Relaxed structures: Pd3NiSi4

One point defect at a time was put into Pd3NiSi4: Si vacancy (site 3 of 4); Pd vacancy (site 2 of 3); Si-on-Pd antisite (site 3 of 3). The perfect cell has 32 atoms. Its lattice was held, and the atoms relaxed.

A neutral Si vacancy (site 3 of 4) in Pd3NiSi4 (Pm), 32-atom cell, relaxed in r2SCAN:
31
Lattice="-5.4862 0 -5.986 5.5056 0 -6.0037 5.4959 -6.832 -0.0088" pbc="T T T"
Pd 2.771 -5.126 -10.164
Pd 2.772 -1.795 -10.173
Si 0.939 -3.337 -9.376
Si 4.681 -5.201 -8.506
Si 4.595 -1.709 -8.484
Si -0.815 -1.631 -8.497
Pd 2.736 0 -7.852
Pd 2.791 -3.408 -7.822
Pd -2.685 0 -7.815
Ni 0.035 -3.41 -7.17
Ni 5.531 -3.422 -7.178
Ni -0.047 0 -7.053
Si 7.133 -5.164 -6.563
Si 1.637 -1.668 -6.555
Si 1.717 -5.128 -6.461
Si -1.687 -3.453 -5.594
Si 3.809 -3.379 -5.602
Si 3.755 0 -5.644
Si -1.772 0 -5.501
Pd -0.049 -5.185 -4.893
Pd 5.494 -5.093 -4.863
Pd -0.001 -1.739 -4.854
Pd 5.447 -1.647 -4.902
Pd 2.762 -5.037 -4.179
Pd 2.762 -1.706 -4.169
Si 0.929 -3.495 -3.381
Si 0.952 0 -3.367
Si 4.585 -5.123 -2.489
Pd 2.781 -3.424 -1.827
Ni 0.053 0 -1.176
Si 1.707 -1.704 -0.466

A neutral Si vacancy (site 3 of 4) in Pd3NiSi4 (Pm), 32-atom cell, relaxed in PBEsol:
31
Lattice="-5.4653 0 -5.9419 5.4873 0 -5.9619 5.4763 -6.8102 -0.01" pbc="T T T"
Pd 2.751 -5.108 -10.081
Pd 2.753 -1.785 -10.095
Si 0.943 -3.332 -9.324
Si 4.663 -5.183 -8.435
Si 4.567 -1.696 -8.416
Si -0.813 -1.627 -8.425
Pd 2.797 -3.406 -7.777
Pd -2.661 0 -7.766
Pd 2.724 0 -7.824
Ni 0.048 -3.411 -7.106
Ni 5.524 -3.399 -7.116
Ni -0.032 0 -6.994
Si 7.115 -5.141 -6.527
Si 1.638 -1.669 -6.517
Si 1.709 -5.113 -6.422
Si 3.799 -3.364 -5.552
Si 3.728 0 -5.608
Si -1.677 -3.446 -5.542
Si -1.759 0 -5.452
Pd -0.052 -5.191 -4.852
Pd 5.425 -1.619 -4.862
Pd 5.468 -5.077 -4.837
Pd -0.008 -1.733 -4.827
Pd 2.742 -5.025 -4.143
Pd 2.74 -1.702 -4.129
Si 0.932 -3.478 -3.372
Si 0.958 0 -3.358
Si 4.556 -5.115 -2.464
Pd 2.786 -3.404 -1.826
Ni 0.06 0 -1.161
Si 1.698 -1.697 -0.47

A neutral Pd vacancy (site 2 of 3) in Pd3NiSi4 (Pm), 32-atom cell, relaxed in r2SCAN:
31
Lattice="-5.4862 0 -5.986 5.5056 0 -6.0037 5.4959 -6.832 -0.0088" pbc="T T T"
Pd 2.757 -5.124 -10.181
Pd 2.76 -1.596 -10.165
Si 0.945 -0.001 -9.405
Si 0.949 -3.409 -9.344
Si 4.595 -5.124 -8.515
Si -0.9 -1.717 -8.462
Si 4.596 -1.699 -8.471
Pd 8.292 -6.74 -7.88
Pd 2.801 -3.392 -7.86
Pd -2.695 -0.024 -7.851
Ni 5.51 -6.807 -7.178
Ni 5.51 -3.441 -7.178
Ni 0.053 -3.401 -7.143
Si 7.185 -5.124 -6.504
Si 1.706 -1.656 -6.52
Si 1.809 -5.124 -6.362
Si 3.716 -6.67 -5.563
Si 3.716 -3.578 -5.563
Si -1.732 -3.374 -5.593
Si 3.764 -0.042 -5.602
Pd -0.009 -5.124 -4.874
Pd 5.471 -5.124 -4.851
Pd -0.022 -1.667 -4.89
Pd 5.474 -1.749 -4.899
Pd 2.75 -1.82 -4.17
Si 0.935 -3.415 -3.41
Si 0.939 -0.007 -3.349
Si 4.609 -5.124 -2.484
Pd 2.787 -3.508 -1.876
Ni 0.044 -0.015 -1.148
Si 1.697 -1.76 -0.525

A neutral Pd vacancy (site 2 of 3) in Pd3NiSi4 (Pm), 32-atom cell, relaxed in PBEsol:
31
Lattice="-5.4653 0 -5.9419 5.4873 0 -5.9619 5.4763 -6.8102 -0.01" pbc="T T T"
Pd 2.738 -5.108 -10.095
Pd 2.742 -1.602 -10.081
Si 6.429 -6.803 -9.36
Si 0.96 -3.392 -9.293
Si 4.573 -5.108 -8.438
Si -0.898 -1.713 -8.389
Si 4.578 -1.692 -8.399
Pd 8.278 -6.714 -7.837
Pd 2.805 -3.382 -7.809
Pd -2.672 -0.023 -7.799
Ni 5.5 -6.787 -7.113
Ni 0.065 -3.4 -7.083
Ni 5.5 -3.428 -7.113
Si 7.16 -5.108 -6.467
Si 1.7 -1.652 -6.485
Si 1.785 -5.108 -6.341
Si 3.749 -0.039 -5.554
Si 3.697 -6.65 -5.503
Si 3.697 -3.565 -5.503
Si -1.727 -3.366 -5.544
Pd -0.031 -1.665 -4.864
Pd 5.445 -1.74 -4.874
Pd -0.024 -5.108 -4.845
Pd 5.451 -5.108 -4.826
Pd 2.731 -1.803 -4.129
Si 0.942 -3.413 -3.398
Si 0.949 -0.013 -3.341
Si 4.588 -5.108 -2.475
Pd 2.791 -3.502 -1.875
Ni 0.054 -0.005 -1.131
Si 1.689 -1.753 -0.533

A neutral Si-on-Pd antisite (site 3 of 3) in Pd3NiSi4 (Pm), 32-atom cell, relaxed in r2SCAN:
32
Lattice="-5.4862 0 -5.986 5.5056 0 -6.0037 5.4959 -6.832 -0.0088" pbc="T T T"
Pd 2.752 -5.124 -10.198
Pd 2.751 -1.702 -10.162
Si 0.95 -0.022 -9.393
Si 0.905 -3.327 -9.305
Si -0.923 -1.786 -8.531
Si 4.676 -5.124 -8.442
Pd 2.817 -6.787 -7.858
Pd 2.817 -3.461 -7.858
Pd 8.261 -6.735 -7.836
Ni 5.52 -3.251 -7.269
Ni 0.024 -0.165 -7.26
Ni 0.051 -3.373 -7.108
Si 6.74 -5.124 -6.577
Si 1.71 -5.124 -6.501
Si 1.736 -1.701 -6.526
Si 3.831 -3.339 -5.66
Si -1.665 -0.077 -5.652
Si 9.256 -6.803 -5.602
Si -1.736 -3.445 -5.585
Pd -0.018 -1.761 -4.923
Pd 5.478 -1.655 -4.932
Pd 0.034 -5.124 -4.844
Si 5.525 -5.124 -4.54
Pd 2.959 -5.124 -4.252
Pd 2.741 -1.714 -4.167
Si 0.941 -3.394 -3.398
Si 0.895 -0.089 -3.31
Si -0.933 -1.63 -2.536
Si 4.626 -5.124 -2.26
Pd 2.756 -3.513 -1.832
Ni 0.041 -0.043 -1.114
Si 1.726 -1.715 -0.531

A neutral Si-on-Pd antisite (site 3 of 3) in Pd3NiSi4 (Pm), 32-atom cell, relaxed in PBEsol:
32
Lattice="-5.4653 0 -5.9419 5.4873 0 -5.9619 5.4763 -6.8102 -0.01" pbc="T T T"
Pd 2.708 -5.108 -10.124
Pd 2.734 -1.713 -10.078
Si 0.899 -3.337 -9.256
Si 0.957 -0.012 -9.334
Si 4.65 -5.108 -8.394
Si -0.91 -1.747 -8.445
Pd 2.821 -6.757 -7.813
Pd 8.255 -6.757 -7.805
Pd 2.821 -3.458 -7.813
Ni 5.524 -3.287 -7.181
Ni 0.048 -0.118 -7.171
Ni 0.055 -3.369 -7.055
Si 1.703 -5.108 -6.453
Si 6.909 -5.108 -6.502
Si 1.722 -1.711 -6.485
Si 9.215 -6.783 -5.564
Si 3.799 -3.334 -5.599
Si -1.677 -0.071 -5.589
Si -1.737 -3.432 -5.544
Pd -0.026 -1.751 -4.882
Pd 5.451 -1.654 -4.892
Pd 0.002 -5.108 -4.83
Si 5.454 -5.108 -4.592
Pd 2.877 -5.108 -4.187
Pd 2.723 -1.692 -4.126
Si 0.946 -3.393 -3.382
Si 0.888 -0.068 -3.304
Si -0.921 -1.658 -2.493
Si 4.598 -5.108 -2.275
Pd 2.768 -3.458 -1.843
Ni 0.044 -0.036 -1.103
Si 1.711 -1.694 -0.533
